Trigonal Hf2TiCN from first principles

This crystal was modelled from Hf2ZrCN (R3m; itself made from Hf3N2 by substitution) by replacing Zr by Ti.

Structure relaxed by r2SCAN in our DFT code. Relaxed separately: PBEsol (our DFT code).

Computing times, on virtual CPUs of a shared Intel Xeon server
Method | k-points | One run
r2SCAN (our DFT code) | 13×13×13 | 3.4 min on 1 CPU
PBEsol (our DFT code) | 13×13×13 | 2.1 min on 1 CPU
SCAN+rVV10 (VASP) | 13×13×13 | not given
SCAN (VASP) | 13×13×13 | not given
HSE06 (our DFT code) | 11×11×11 | 69 s on 12 CPUs
HISS (our DFT code) | 11×11×11 | 78 s on 12 CPUs
PBEsol+DMFT (w2dynamics) | 14×14×14 | not given
One run is the wall time to compute the 5-atom cell from scratch, at fixed geometry with those k-points, plus any analysis of its bands, orbitals and charges, which differs between methods. DMFT's k-points and times are for primitive cells, which can have fewer atoms, and one run covers its bands and all the iterations of its loop.

The formation energy's elemental references include diamond-cubic C. The plasma energy is the unscreened one, from the bands' slopes on the Fermi surface, which was sampled on a fine grid of its own, and not on the k-mesh. It is not the plasmon's energy, which is shifted by transitions between bands. Among metals that have been measured, Drude fits to optical data mostly come within 10% of such values for simple and noble metals. They are up to about 40% lower for transition metals and their compounds, and lower still for strongly correlated ones. The mean over directions is a root mean square. Spin-orbit coupling can matter with Hf: in tests on metals with 5d elements, it lowered the plasma energy by 5% typically and 17% at most. The product ρλ of resistivity and mean free path follows from the Fermi surface alone, which was sampled on a fine grid of its own, and not on the k-mesh. It assumes one mean free path λ for all electrons, and gives neither ρ nor λ by itself. The smaller it is, the less resistivity a thin film's or wire's surfaces add. As a guide to real films it is rough: among metals that have been measured, fits to resistivity against thickness match it for some, and are larger for most, at times tenfold. The mean over directions is a harmonic one. Spin-orbit coupling can matter with Hf: in tests on W and Pt, it raised ρλ by 10 to 25%.

The crystal is trigonal (R3m). Its primitive cell in extended XYZ format, in Å:
5
Lattice="-3.202 0 0 1.601 -2.773 0 1.601 0.9243 7.6127" pbc="T T T"
C -1.601 -0.924 1.311
N 1.601 -0.924 6.219
Ti 0 0 5.153
Hf 0 -1.849 2.57
Hf 0 -1.849 7.585

At 0 K, PBEsol finds it unstable against strain.

Property | Method and value
Formation energy (eV/atom) | r2SCAN gives −1.260, PBEsol gives −1.198
Volume per atom (Å³) | r2SCAN gives 13.52, PBEsol gives 13.24
Drude plasma energy (mean over directions), in eV | r2SCAN gives 3.12, PBEsol gives 3.02
Resistivity times mean free path, ρλ (mean over directions), in 10⁻¹⁶ Ω m² | r2SCAN gives 15.5, PBEsol gives 12.6

It has no band gap in r2SCAN, and the states at the Fermi level are mainly Ti d and Hf d. It has none in HSE06 or HISS either. Dynamical mean-field theory (PBEsol+DMFT in w2dynamics; U = 4.6 eV and J = 0.57 eV on Ti d; a static U of 6 eV on N p) describes the paramagnet at 600 K. Such results depend on U and J, and some true Mott insulators stay metals. The paramagnet is a Fermi liquid. It has a mass enhancement of 1.1 and no large unscreened d moment.